Relaxed structures: Ti2Sn2S7Se

A uniaxial stress strained Ti2Sn2S7Se along [1-100]. Positive strain is tensile. Indices refer to the conventional cell of the ordered crystal (P3m1). The atoms and the rest of the lattice relaxed, so that the only stress is the imposed one.

Ti2Sn2S7Se (P3m1), -1.6% uniaxial strain along [1-100], relaxed in PBE+D3(BJ) (VASP):
{"group": "Cm", "cell": {"a": 6.033, "b": 3.554, "c": 23.251, "beta": 90.05}, "sites": [["S", "2a", 0.0028, 0, 0.7439], ["S", "2a", 0.0046, 0, 0.2574], ["S", "2a", 0.165, 0.5, 0.8689], ["S", "2a", 0.1668, 0.5, 0.3783], ["S", "2a", 0.3336, 0, 0.6265], ["S", "2a", 0.3348, 0, 0.1258], ["S", "2a", 0.4962, 0.5, 0.0005], ["Se", "2a", 0.498, 0.5, 0.5032], ["Sn", "2a", 0.1697, 0.5, 0.1915], ["Sn", "2a", 0.3306, 0, 0.9345], ["Ti", "2a", 0.1666, 0.5, 0.6852], ["Ti", "2a", 0.3313, 0, 0.4343]]}

Ti2Sn2S7Se (P3m1), -0.8% uniaxial strain along [1-100], relaxed in PBE+D3(BJ) (VASP):
{"group": "Cm", "cell": {"a": 6.082, "b": 3.547, "c": 23.213, "beta": 90.03}, "sites": [["S", "2a", 0.0013, 0, 0.7438], ["S", "2a", 0.0024, 0, 0.2573], ["S", "2a", 0.1658, 0.5, 0.8689], ["S", "2a", 0.1668, 0.5, 0.3784], ["S", "2a", 0.3335, 0, 0.6267], ["S", "2a", 0.3342, 0, 0.1258], ["S", "2a", 0.4981, 0.5, 0.0003], ["Se", "2a", 0.4991, 0.5, 0.5032], ["Sn", "2a", 0.1683, 0.5, 0.1915], ["Sn", "2a", 0.3319, 0, 0.9345], ["Ti", "2a", 0.1664, 0.5, 0.6853], ["Ti", "2a", 0.3323, 0, 0.4344]]}

Ti2Sn2S7Se (P3m1), +0.8% uniaxial strain along [1-100], relaxed in PBE+D3(BJ) (VASP) (doubtful: the cells may differ in a second way, such as a distortion that only some of them made, so their differences needn't come from the stated change):
{"group": "Cm", "cell": {"a": 6.18, "b": 3.536, "c": 23.117, "beta": 90.05}, "sites": [["S", "2a", 0.0006, 0, 0.7436], ["S", "2a", 0.0026, 0, 0.2572], ["S", "2a", 0.166, 0.5, 0.6268], ["S", "2a", 0.1679, 0.5, 0.1259], ["S", "2a", 0.3319, 0, 0.8689], ["S", "2a", 0.3331, 0, 0.3788], ["S", "2a", 0.498, 0.5, 0.0002], ["Se", "2a", 0.4976, 0.5, 0.503], ["Sn", "2a", 0.1649, 0.5, 0.9344], ["Sn", "2a", 0.3353, 0, 0.1915], ["Ti", "2a", 0.169, 0.5, 0.4344], ["Ti", "2a", 0.333, 0, 0.6852]]}

Ti2Sn2S7Se (P3m1), +1.6% uniaxial strain along [1-100], relaxed in PBE+D3(BJ) (VASP) (doubtful: the cells may differ in a second way, such as a distortion that only some of them made, so their differences needn't come from the stated change):
{"group": "Cm", "cell": {"a": 6.229, "b": 3.531, "c": 23.071, "beta": 90.05}, "sites": [["S", "2a", 0.0027, 0, 0.7435], ["S", "2a", 0.0031, 0, 0.2571], ["S", "2a", 0.1675, 0.5, 0.6269], ["S", "2a", 0.1676, 0.5, 0.1259], ["S", "2a", 0.3322, 0, 0.8689], ["S", "2a", 0.333, 0, 0.379], ["S", "2a", 0.4974, 0.5, 0.0002], ["Se", "2a", 0.4965, 0.5, 0.503], ["Sn", "2a", 0.1648, 0.5, 0.9344], ["Sn", "2a", 0.3353, 0, 0.1914], ["Ti", "2a", 0.1679, 0.5, 0.4345], ["Ti", "2a", 0.3317, 0, 0.6853]]}

Ti2Sn2S7Se (P3m1), +1.6% uniaxial strain along [1-100], other dimensions held, relaxed in PBE+D3(BJ) (VASP) (doubtful: the cells may differ in a second way, such as a distortion that only some of them made, so their differences needn't come from the stated change):
{"group": "Cm", "cell": {"a": 6.229, "b": 3.54, "c": 23.177, "beta": 90.0}, "sites": [["S", "2a", 0.0022, 0, 0.7431], ["S", "2a", 0.0025, 0, 0.2569], ["S", "2a", 0.1676, 0.5, 0.6271], ["S", "2a", 0.1676, 0.5, 0.1263], ["S", "2a", 0.3329, 0, 0.8691], ["S", "2a", 0.333, 0, 0.3794], ["S", "2a", 0.498, 0.5, 0.9997], ["Se", "2a", 0.4964, 0.5, 0.5028], ["Sn", "2a", 0.1654, 0.5, 0.9343], ["Sn", "2a", 0.3351, 0, 0.1915], ["Ti", "2a", 0.168, 0.5, 0.4346], ["Ti", "2a", 0.3314, 0, 0.6852]]}
